Relaxed structures: Mg2PbF6

In Mg2PbF6, every F atom was replaced by H or Cl. Each began in the structure of Mg2PbF6, and the atoms and the lattice relaxed within its symmetry.

Mg2PbF6 (P-31m), relaxed in PBEsol (Quantum ESPRESSO):
{"group": "P-31m", "cell": {"a": 5.288, "c": 5.178}, "sites": [["F", "6k", 0, 0.3694, 0.2911], ["Mg", "2d", "1/3", "2/3", 0.5], ["Pb", "1a", 0, 0, 0]]}

Mg2PbF6 (P-31m), relaxed in LDA (VASP):
{"group": "P-31m", "cell": {"a": 5.195, "c": 5.06}, "sites": [["F", "6k", 0, 0.3707, 0.2891], ["Mg", "2d", "1/3", "2/3", 0.5], ["Pb", "1a", 0, 0, 0]]}

Mg2PbH6 (P-31m), relaxed in PBEsol (Quantum ESPRESSO):
{"group": "P-31m", "cell": {"a": 5.125, "c": 4.894}, "sites": [["H", "6k", 0, 0.3634, 0.2793], ["Mg", "2d", "1/3", "2/3", 0.5], ["Pb", "1a", 0, 0, 0]]}

Mg2PbH6 (P-31m), relaxed in r2SCAN (VASP):
{"group": "P-31m", "cell": {"a": 5.131, "c": 4.946}, "sites": [["H", "6k", 0, 0.3656, 0.2841], ["Mg", "2d", "1/3", "2/3", 0.5], ["Pb", "1a", 0, 0, 0]]}

Mg2PbCl6 (P-31m), relaxed in PBEsol (Quantum ESPRESSO):
{"group": "P-31m", "cell": {"a": 6.458, "c": 6.145}, "sites": [["Cl", "6k", 0, 0.3646, 0.271], ["Mg", "2d", "1/3", "2/3", 0.5], ["Pb", "1a", 0, 0, 0]]}

Mg2PbCl6 (P-31m), relaxed in LDA (VASP):
{"group": "P-31m", "cell": {"a": 6.378, "c": 6.021}, "sites": [["Cl", "6k", 0, 0.3673, 0.2678], ["Mg", "2d", "1/3", "2/3", 0.5], ["Pb", "1a", 0, 0, 0]]}
